Crystal record: Nb2Se5 (Pmma)

Nb2Se5 was derived from Ta2O5 (Pmma) by replacing Ta by Nb, then replacing O by Se.

VASP relaxed the cell in r2SCAN, with PBE PAW potentials (Se, Nb_sv), a 520 eV cutoff, Gaussian smearing of 0.1 eV. That geometry also served for HLE17 (VASP). A copy was also relaxed with PBEsol (VASP) and the machine-learned potential MACE-MPA-0.

Computing times, on virtual CPUs of a shared AMD EPYC server
Method | k-points | One run
r2SCAN (VASP) | 4×7×4 | 4 min on 8 CPUs
PBEsol (VASP) | 4×7×4 | 2.8 min on 6 CPUs
HLE17 (VASP) | 4×7×4 | 8.5 min on 4 CPUs
HSE06 (VASP) | 2×4×3 | 19 min on 16 CPUs
MACE-MPA-0 | n/a | under 1 s on 1 CPU
One run is the wall time to compute the 14-atom cell from scratch, at fixed geometry with those k-points, plus any analysis of its bands, orbitals and charges, which differs between methods.

A machine-learned potential finds that this structure, once disturbed, distorts and gains at least 197 meV per atom. HLE17 is the meta-GGA TPSS with its exchange raised by a quarter and its correlation halved, for band gaps. The density of states is a broadened average over interpolated bands, and can be 20% or more from the value at the Fermi level itself.

data_Nb2Se5
_symmetry_space_group_name_H-M 'Pmma'
_symmetry_Int_Tables_number 51
_cell_length_a 9.188
_cell_length_b 4.974
_cell_length_c 8.042
_cell_angle_alpha 90
_cell_angle_beta 90
_cell_angle_gamma 90
loop_
_atom_site_label
_atom_site_fract_x
_atom_site_fract_y
_atom_site_fract_z
Se1 0 0.5 0
Se2 0.25 0 0.1171
Se3 0.25 0.5 0.4331
Se4 0.0487 0 0.6809
Nb1 0 0 0
Nb2 0.25 0 0.4405

Property | Method and value
Formation energy (eV/atom) | r2SCAN gives −0.480, PBEsol gives −0.356, MACE-MPA-0 gives −0.382
Volume per atom (Å³) | r2SCAN gives 26.25, PBEsol gives 25.60, MACE-MPA-0 gives 27.28
Density of states within 0.4 eV of E_F (states/eV per atom) | r2SCAN gives 0.66, PBEsol gives 0.72, HLE17 gives 0.79

It has no band gap in r2SCAN, and the states at the Fermi level are mainly Nb d and Se p.

At 0 K, MACE-MPA-0 finds it unstable, with imaginary vibration at the zone centre (down to 53i cm⁻¹).